Relaxed structures: MgGeN2

Biaxial strain was applied to MgGeN2 in the (0001) plane. Positive strain is tensile. Indices refer to the conventional cell of the ordered crystal (R3m). The atoms and the rest of the lattice relaxed, so that the only stress is the imposed one.

MgGeN2 (R3m), relaxed in WC (SIESTA):
{"group": "R3m", "cell": {"a": 3.23, "c": 16.303}, "sites": [["Ge", "3a", 0, 0, 0.9915], ["Mg", "3a", 0, 0, 0.5039], ["N", "3a", 0, 0, 0.3722], ["N", "3a", 0, 0, 0.8825]]}

MgGeN2 (R3m), -1.6% biaxial strain in the (0001) plane, relaxed in PBEsol (VASP):
{"group": "R3m", "cell": {"a": 3.148, "c": 16.3}, "sites": [["Ge", "3a", 0, 0, 0.0087], ["Mg", "3a", 0, 0, 0.4969], ["N", "3a", 0, 0, 0.1162], ["N", "3a", 0, 0, 0.6282]]}

MgGeN2 (R3m), -1.6% biaxial strain in the (0001) plane, relaxed in r2SCAN (VASP):
{"group": "R3m", "cell": {"a": 3.148, "c": 16.252}, "sites": [["Ge", "3a", 0, 0, 0.9914], ["Mg", "3a", 0, 0, 0.5033], ["N", "3a", 0, 0, 0.3717], ["N", "3a", 0, 0, 0.8836]]}

MgGeN2 (R3m), -1.6% biaxial strain in the (0001) plane, relaxed in WC (SIESTA):
{"group": "R3m", "cell": {"a": 3.178, "c": 16.401}, "sites": [["Ge", "3a", 0, 0, 0.0089], ["Mg", "3a", 0, 0, 0.4968], ["N", "3a", 0, 0, 0.1168], ["N", "3a", 0, 0, 0.6276]]}

MgGeN2 (R3m), -0.8% biaxial strain in the (0001) plane, relaxed in PBEsol (VASP):
{"group": "R3m", "cell": {"a": 3.174, "c": 16.249}, "sites": [["Ge", "3a", 0, 0, 0.9914], ["Mg", "3a", 0, 0, 0.5034], ["N", "3a", 0, 0, 0.3717], ["N", "3a", 0, 0, 0.8834]]}

MgGeN2 (R3m), -0.8% biaxial strain in the (0001) plane, relaxed in r2SCAN (VASP):
{"group": "R3m", "cell": {"a": 3.173, "c": 16.201}, "sites": [["Ge", "3a", 0, 0, 0.9915], ["Mg", "3a", 0, 0, 0.5036], ["N", "3a", 0, 0, 0.3716], ["N", "3a", 0, 0, 0.8833]]}

MgGeN2 (R3m), -0.8% biaxial strain in the (0001) plane, relaxed in WC (SIESTA):
{"group": "R3m", "cell": {"a": 3.204, "c": 16.351}, "sites": [["Ge", "3a", 0, 0, 0.9913], ["Mg", "3a", 0, 0, 0.5036], ["N", "3a", 0, 0, 0.3723], ["N", "3a", 0, 0, 0.8828]]}

MgGeN2 (R3m), +0.8% biaxial strain in the (0001) plane, relaxed in PBEsol (VASP):
{"group": "R3m", "cell": {"a": 3.225, "c": 16.147}, "sites": [["Ge", "3a", 0, 0, 0.0083], ["Mg", "3a", 0, 0, 0.4959], ["N", "3a", 0, 0, 0.1173], ["N", "3a", 0, 0, 0.6286]]}

MgGeN2 (R3m), +0.8% biaxial strain in the (0001) plane, relaxed in r2SCAN (VASP):
{"group": "R3m", "cell": {"a": 3.224, "c": 16.103}, "sites": [["Ge", "3a", 0, 0, 0.9918], ["Mg", "3a", 0, 0, 0.5043], ["N", "3a", 0, 0, 0.3713], ["N", "3a", 0, 0, 0.8826]]}

MgGeN2 (R3m), +0.8% biaxial strain in the (0001) plane, relaxed in WC (SIESTA):
{"group": "R3m", "cell": {"a": 3.256, "c": 16.255}, "sites": [["Ge", "3a", 0, 0, 0.0084], ["Mg", "3a", 0, 0, 0.4958], ["N", "3a", 0, 0, 0.1179], ["N", "3a", 0, 0, 0.6279]]}

MgGeN2 (R3m), +1.6% biaxial strain in the (0001) plane, relaxed in PBEsol (VASP):
{"group": "R3m", "cell": {"a": 3.251, "c": 16.097}, "sites": [["Ge", "3a", 0, 0, 0.9919], ["Mg", "3a", 0, 0, 0.5044], ["N", "3a", 0, 0, 0.3713], ["N", "3a", 0, 0, 0.8824]]}

MgGeN2 (R3m), +1.6% biaxial strain in the (0001) plane, relaxed in r2SCAN (VASP):
{"group": "R3m", "cell": {"a": 3.25, "c": 16.056}, "sites": [["Ge", "3a", 0, 0, 0.9919], ["Mg", "3a", 0, 0, 0.5046], ["N", "3a", 0, 0, 0.3712], ["N", "3a", 0, 0, 0.8822]]}

MgGeN2 (R3m), +1.6% biaxial strain in the (0001) plane, relaxed in WC (SIESTA):
{"group": "R3m", "cell": {"a": 3.282, "c": 16.206}, "sites": [["Ge", "3a", 0, 0, 0.9918], ["Mg", "3a", 0, 0, 0.5045], ["N", "3a", 0, 0, 0.372], ["N", "3a", 0, 0, 0.8818]]}

MgGeN2 (R3m), +1.6% biaxial strain in the (0001) plane, other dimensions held, relaxed in PBEsol (VASP):
{"group": "R3m", "cell": {"a": 3.251, "c": 16.198}, "sites": [["Ge", "3a", 0, 0, 0.9917], ["Mg", "3a", 0, 0, 0.5044], ["N", "3a", 0, 0, 0.3712], ["N", "3a", 0, 0, 0.8827]]}

MgGeN2 (R3m), +1.6% biaxial strain in the (0001) plane, other dimensions held, relaxed in r2SCAN (VASP):
{"group": "R3m", "cell": {"a": 3.25, "c": 16.152}, "sites": [["Ge", "3a", 0, 0, 0.9917], ["Mg", "3a", 0, 0, 0.5046], ["N", "3a", 0, 0, 0.3711], ["N", "3a", 0, 0, 0.8825]]}

MgGeN2 (R3m), +1.6% biaxial strain in the (0001) plane, other dimensions held, relaxed in WC (SIESTA):
{"group": "R3m", "cell": {"a": 3.282, "c": 16.303}, "sites": [["Ge", "3a", 0, 0, 0.9916], ["Mg", "3a", 0, 0, 0.5045], ["N", "3a", 0, 0, 0.3719], ["N", "3a", 0, 0, 0.8821]]}
